Trigonal Co2AgCu2 from first principles

The starting structure is that of Co (P6_3/mmc), with 2/5 of the Co replaced by Cu and 1/5 of the Co replaced by Ag in one ordered arrangement.

Structure relaxed by PBEsol in our DFT code. Also run on that structure: r2SCAN (VASP). Relaxed separately: the machine-learned potential MACE-MPA-0.

Computing times, on virtual CPUs of a shared AMD EPYC server
Method | k-points | One run
PBEsol (our DFT code) | 15×15×2 | 2 min on 2 CPUs
r2SCAN (VASP) | 15×15×2 | not given
mBEEF (VASP) | 15×15×2 | not given
HSE06 (our DFT code) | 14×14×2 | 2.4 min on 16 CPUs
HSE12 (our DFT code) | 14×14×2 | 2.7 min on 16 CPUs
MACE-MPA-0 | n/a | under 1 s on 1 CPU
PBEsol+DMFT (w2dynamics) | 14×14×2 | not given
One run is the wall time to compute the 10-atom cell from scratch, at fixed geometry with those k-points, plus any analysis of its bands, orbitals and charges, which differs between methods. DMFT's k-points and times are for primitive cells, which can have fewer atoms, and one run covers its bands and all the iterations of its loop.

The density of states is a broadened average over interpolated bands, and can be 20% or more from the value at the Fermi level itself. Bulk Co2AgCu2 was computed with parallel spins. At its relaxed geometry under PBEsol, one antiparallel start ends within 15 meV per magnetic atom, so the true order is left open.

The crystal is trigonal (P3m1). Its primitive cell in JSON:
{"lattice_angstrom": [[2.5844, 0.0, 0.0], [-1.2922, 2.2381, 0.0], [0.0, 0.0, 21.0088]], "species": ["Co", "Co", "Co", "Co", "Cu", "Cu", "Cu", "Cu", "Ag", "Ag"], "fractional": [[0.6667, 0.3333, 0.4674], [0.0, 0.0, 0.5576], [0.6667, 0.3333, 0.6478], [0.6667, 0.3333, 0.84], [0.6667, 0.3333, 0.0319], [0.0, 0.0, 0.3717], [0.0, 0.0, 0.7442], [0.0, 0.0, 0.9356], [0.0, 0.0, 0.141], [0.6667, 0.3333, 0.2628]]}

Formation energy (eV/atom): PBEsol gives 0.180, MACE-MPA-0 gives 0.171
Bulk modulus (GPa): MACE-MPA-0 gives 132
Density of states within 0.4 eV of E_F (states/eV per atom): PBEsol gives 0.73, r2SCAN gives 0.55

The hybrid HSE12 in our DFT code disagrees on the density of states within 0.4 eV of E_F, giving 0.25 states/eV per atom. The hybrid HSE06 in our DFT code disagrees on the density of states within 0.4 eV of E_F, giving 0.30 states/eV per atom.

At 0 K, PBEsol finds no imaginary vibration at the zone centre. In PBEsol it is unstable against its elements.